Relaxed structures: Na2In3Sn2Pb

In Na2In3Sn2Pb, every Na atom was replaced by Li or La. Each began in the structure of Na2In3Sn2Pb, and the atoms and the lattice relaxed within its symmetry.

Na2In3Sn2Pb (Pmmm), relaxed in PBE (GPAW):
{"group": "Pmmm", "cell": {"a": 4.674, "b": 4.798, "c": 9.616}, "sites": [["In", "1e", 0, 0.5, 0], ["In", "2t", 0.5, 0.5, 0.2459], ["Na", "2q", 0, 0, 0.2471], ["Pb", "1d", 0.5, 0, 0.5], ["Sn", "1b", 0.5, 0, 0], ["Sn", "1g", 0, 0.5, 0.5]]}
